Tetragonal GdPbBi from first principles

The starting structure is that of EuBi2 (I41/amd), with Eu replaced by Gd, and the Bi on one of its sites replaced by Pb.

Method
VASP relaxed the atoms and the lattice in PBE+U, with PBE PAW potentials (Gd, Pb_d, Bi), a 520 eV cutoff, Gaussian smearing of 0.1 eV, U = 6 eV on Gd f and 6×6×6 k-points along the computed cell's own vectors. The spins are collinear and spin–orbit coupling is left out, so no moment has an orbital part. An atom's moment is the part within a sphere round it, so the atoms' moments needn't add up to the cell's. In a test, a search of spin orders like the one below ended with antiparallel spins for three in four known antiferromagnets, and with parallel ones for seven in eight ferromagnets.

Computing times, on virtual CPUs of a shared server
Method | k-points | Work | Runs | Total CPU time
PBE+U (VASP) | 6×6×6 | 1 cell of 12 atoms, relaxed | 12 | 29 h
A total includes any relaxation, mostly from another method's geometry, and further runs for band edges, spin states, other properties or references, whose cells and meshes can differ.

The PBE+U formation energy is against the pure elements, each relaxed by the same method, and has no fitted corrections. In a test on known compounds, such values lay typically 0.05 eV per atom from measured enthalpies, and over 0.18 in one case of ten. It doesn't show whether the crystal is stable against other compounds.

Structure
The crystal is tetragonal (I41/amd). Its 12-atom cell in JSON:
{"lattice_angstrom": [[0.0, -4.6772, 0.0], [-4.6772, 0.0, 0.0], [2.3386, -2.3386, -16.5938]], "species": ["Gd", "Gd", "Gd", "Gd", "Pb", "Pb", "Pb", "Pb", "Bi", "Bi", "Bi", "Bi"], "fractional": [[0.5729, 0.4271, 0.8542], [0.3229, 0.1771, 0.3542], [0.1771, 0.3229, 0.6458], [0.4271, 0.5729, 0.1458], [0.0922, 0.9078, 0.8155], [0.8422, 0.6578, 0.3155], [0.6578, 0.8422, 0.6845], [0.9078, 0.0922, 0.1845], [0.7504, 0.2496, 0.4992], [0.5004, 0.9996, 0.9992], [0.9996, 0.5004, 0.0008], [0.2496, 0.7504, 0.5008]]}

Spin moments in μB, in the same order of atoms:
PBE+U: 6.96 6.96 −6.96 −6.96 −0.01 −0.01 0.01 0.01 0.00 0.00 0.00 0.00

Results
Net spin moment of the 12-atom cell: PBE+U gives 0.00 μB
Formation energy: PBE+U gives −0.459 eV/atom
Volume: PBE+U gives 30.25 Å³ per atom

In PBE+U the state given has antiparallel spins that cancel, and no gap or one of under 0.1 eV. Its spins started with sizes of 7 μB on Gd. The crystal was first relaxed from a start with parallel spins, and two other patterns of signs were then tried at that geometry. The lower lay 10 meV per atom of Gd below the first state, so it was relaxed in its turn and is the one given. The first had parallel spins, with a net moment of 28.67 μB for this cell. An order that wasn't tried may lie lower. The relaxation kept the symmetry of the atoms and their starting spins. Any distortions of under 0.02 Å were then averaged out.